Orthorhombic BeCdSeS from first principles

This crystal was derived from BeCdSeTe (Pmm2; itself made from CdTe by substitution) by replacing Te by S.

How was it computed?
PBEsol: plane-wave DFT (GPAW), gave the structure
HSE06@PBE: hybrid DFT (GPAW), at the PBEsol geometry
SevenNet-l3i5: machine-learned potential, relaxed for itself
r2SCAN: meta-GGA DFT (GPAW), at the PBEsol geometry

Computing times, on virtual CPUs of a shared server
Method | k-points | One run
PBEsol (GPAW) | 11×10×7 | 1.7 min on 2 CPUs
r2SCAN (GPAW) | 11×10×7 | 2 min on 6 CPUs
HSE06@PBE (GPAW) | 6×6×4 | 3.5 min on 2 CPUs
SevenNet-l3i5 | n/a | under 1 s on 1 CPU
One run is the wall time to compute the 4-atom cell from scratch, at fixed geometry with those k-points, plus any analysis of its bands, orbitals and charges, which differs between methods.

The formation energy's elemental references include the S8 molecule.

Where are the atoms?
The crystal is orthorhombic (Pmm2). Its primitive cell in extended XYZ format, in Å:
4
Lattice="3.7509 0 0 0 3.8304 0 0 0 5.6785" pbc="T T T"
Be 1.875 1.915 2.776
Se 1.875 0 3.973
Cd 0 0 0.08
S 0 1.915 1.688

Be has 2 S at 2.17 and 2 Se at 2.26 Å; Cd has 2 S at 2.50 and 2 Se at 2.59 Å.

What does the calculation predict?
Band gap (eV): PBEsol gives 1.52, HSE06@PBE gives 2.52, r2SCAN gives 2.12
Formation energy (eV/atom): PBEsol gives −0.699, SevenNet-l3i5 gives −0.714
Volume per atom (Å³): PBEsol gives 20.40, SevenNet-l3i5 gives 21.43
Bulk modulus (GPa): SevenNet-l3i5 gives 63
Harmonic-mean electron mass (m_e): PBEsol gives 0.183
Harmonic-mean hole mass (m_e): PBEsol gives 0.34

In PBEsol the gap is direct; the valence edge is mainly Se p.

What is known of its stability?
At 0 K, SevenNet-l3i5 finds no imaginary vibration in a supercell of 32 atoms.